Th2PO2I (P4mm)

Th2PO2I was modelled from Th2AsO2I (P4mm; itself made from ThOSe by substitution) by replacing As by P.

The geometry is from PBEsol (our DFT code, 420 eV cutoff) under symmetry constraints. Single-point runs followed with the hybrid HSE03 (VASP). Values from the machine-learned potential MACE-MPA-0 and r2SCAN (our DFT code) follow a separate relaxation.

Computing times, on virtual CPUs of a shared Intel Xeon (Granite Rapids) server
Method | k-points | One run
PBEsol (our DFT code) | 9×9×5 | 65 s on 1 CPU
r2SCAN (our DFT code) | 9×9×5 | 44 s on 1 CPU
HSE03 (VASP) | 5×5×3 | not given
MACE-MPA-0 | n/a | under 1 s on 1 CPU
One run is the wall time to compute the 6-atom cell from scratch, at fixed geometry with those k-points, plus any analysis of its bands, orbitals and charges, which differs between methods.

Spin-orbit coupling is left out of the properties listed below, though the crystal holds I and Th. The formation energy's elemental references include the I2 molecule and orthorhombic P.

The crystal is tetragonal, P4mm (No. 99), with a = 4.009 Å, c = 7.852 Å. Its sites are O 2c (0, 1/2, 0.994); P 1a (0, 0, 0.312); I 1b (1/2, 1/2, 0.630); Th 1b (1/2, 1/2, 0.200), 1a (0, 0, 0.869).

Property | PBEsol | HSE03 | MACE-MPA-0 | r2SCAN
Band gap (eV) | 0.36 | 0.83 | n/a | 0.94
Formation energy (eV/atom) | −2.590 | n/a | −2.588 | n/a
Volume per atom (Å³) | 21.03 | n/a | 21.89 | 22.49
Bulk modulus (GPa) | 49 | n/a | 33 | 47
Harmonic-mean electron mass (m_e) | 0.313 | n/a | n/a | n/a
Harmonic-mean hole mass (m_e) | 0.34 | n/a | n/a | n/a
Shear modulus (GPa) | 43 | n/a | 34 | 36
Debye temperature from elasticity (K) | 265 | n/a | 237 | 246
Highest TO phonon at Γ (cm⁻¹) | 485 | n/a | 464 | 490

In PBEsol the gap is direct; the valence edge is mainly P p and Th f; the conduction edge is mainly Th d and Th f.

At 0 K, PBEsol finds no imaginary vibration at the zone centre, though MACE-MPA-0 finds a vibration that is very soft or unstable.